Relaxed structures: Hf2Zr2N3

Biaxial strain was applied to Hf2Zr2N3 in the (10-10) plane. Positive strain is tensile. Indices refer to the conventional cell of the ordered crystal (R3m). The atoms and the rest of the lattice relaxed, so that the only stress is the imposed one.

Hf2Zr2N3 (R3m), -0.75% biaxial strain in the (10-10) plane, relaxed in PBE (VASP):
{"group": "Cm", "cell": {"a": 5.609, "b": 3.193, "c": 10.746, "beta": 100.73}, "sites": [["Hf", "2a", 0.1289, 0.5, 0.8769], ["Hf", "2a", 0.3847, 0, 0.1219], ["N", "2a", 0.0093, 0, 0.006], ["N", "2a", 0.4162, 0.5, 0.7485], ["N", "2a", 0.4922, 0, 0.4991], ["Zr", "2a", 0.2024, 0, 0.6189], ["Zr", "2a", 0.2813, 0.5, 0.3737]]}

Hf2Zr2N3 (R3m), -1.5% biaxial strain in the (10-10) plane, relaxed in PBE (VASP):
{"group": "Cm", "cell": {"a": 5.634, "b": 3.169, "c": 10.672, "beta": 100.94}, "sites": [["Hf", "2a", 0.1295, 0.5, 0.8771], ["Hf", "2a", 0.3873, 0, 0.1225], ["N", "2a", 0.0112, 0, 0.0062], ["N", "2a", 0.4165, 0.5, 0.7484], ["N", "2a", 0.4902, 0, 0.4987], ["Zr", "2a", 0.2016, 0, 0.6188], ["Zr", "2a", 0.2787, 0.5, 0.3732]]}

Hf2Zr2N3 (R3m), -2.25% biaxial strain in the (10-10) plane, relaxed in PBE (VASP):
{"group": "Cm", "cell": {"a": 5.661, "b": 3.144, "c": 10.596, "beta": 101.09}, "sites": [["Hf", "2a", 0.1299, 0.5, 0.8772], ["Hf", "2a", 0.3889, 0, 0.123], ["N", "2a", 0.0125, 0, 0.0065], ["N", "2a", 0.4169, 0.5, 0.7483], ["N", "2a", 0.4888, 0, 0.4983], ["Zr", "2a", 0.2012, 0, 0.6187], ["Zr", "2a", 0.2767, 0.5, 0.3729]]}

Hf2Zr2N3 (R3m), -2.25% biaxial strain in the (10-10) plane, other dimensions held, relaxed in PBE (VASP):
{"group": "Cm", "cell": {"a": 5.572, "b": 3.144, "c": 10.563, "beta": 100.13}, "sites": [["Hf", "2a", 0.1294, 0.5, 0.8773], ["Hf", "2a", 0.3845, 0, 0.1239], ["N", "2a", 0.0096, 0, 0.0065], ["N", "2a", 0.4161, 0.5, 0.7484], ["N", "2a", 0.4921, 0, 0.4981], ["Zr", "2a", 0.2023, 0, 0.6187], ["Zr", "2a", 0.281, 0.5, 0.3721]]}
